Magnetic moments of Zr4CoSi (P4/mcc)

The starting structure is that of Hf4FeP (P4/mcc), with Fe replaced by Co, P replaced by Si, and Hf replaced by Zr.

Method
VASP relaxed the atoms and the lattice in PBE, with PBE PAW potentials (Si, Co, Zr_sv), a 520 eV cutoff, Gaussian smearing of 0.1 eV and 4×4×5 k-points along the computed cell's own vectors. The spins are collinear and spin–orbit coupling is left out, so no moment has an orbital part. An atom's moment is the part within a sphere round it, so the atoms' moments needn't add up to the cell's.

Computing times, on virtual CPUs of a shared Intel Xeon server
Method | k-points | Work | Runs | Total CPU time
PBE (VASP) | 4×4×5 | 1 cell of 12 atoms, relaxed | 7 | 6.6 h
A total includes any relaxation, mostly from another method's geometry, and further runs for band edges, spin states, other properties or references, whose cells and meshes can differ.

The PBE formation energy is against the pure elements, each relaxed by the same method, and has no fitted corrections. In a test on known compounds, such values lay typically 0.05 eV per atom from measured enthalpies, and over 0.18 in one case of ten. It doesn't show whether the crystal is stable against other compounds.

Structure
The crystal is tetragonal (P4/mcc). Its 12-atom cell in extended XYZ format, in Å:
12
Lattice="6.527 0 0 0 6.527 0 0 0 5.3459" pbc="T T T"
Si 3.264 3.264 1.336
Si 3.264 3.264 4.009
Co 0 0 1.336
Co 0 0 4.009
Zr 4.377 1.017 2.673
Zr 2.15 5.51 2.673
Zr 5.51 4.377 2.673
Zr 1.017 2.15 2.673
Zr 2.15 1.017 0
Zr 4.377 5.51 0
Zr 1.017 4.377 0
Zr 5.51 2.15 0

Spin moments in μB, in the same order of atoms:
PBE: 0.00 0.00 0.00 0.00 0.00 0.00 0.00 0.00 0.00 0.00 0.00 0.00

Results
Net spin moment of the 12-atom cell: PBE gives 0.00 μB
Formation energy: PBE gives −0.484 eV/atom
Volume: PBE gives 18.98 Å³ per atom

In PBE the state given has no atom with a moment of 0.1 μB or more, and no gap or one of under 0.1 eV. Its spins started with sizes of 2.5 μB on Co. The crystal was first relaxed from a start with parallel spins, and two other patterns of signs were then tried at that geometry. Both ended with much the same moments as the first. An order that wasn't tried may lie lower. The relaxation kept the symmetry of the atoms and their starting spins. Any distortions of under 0.02 Å were then averaged out.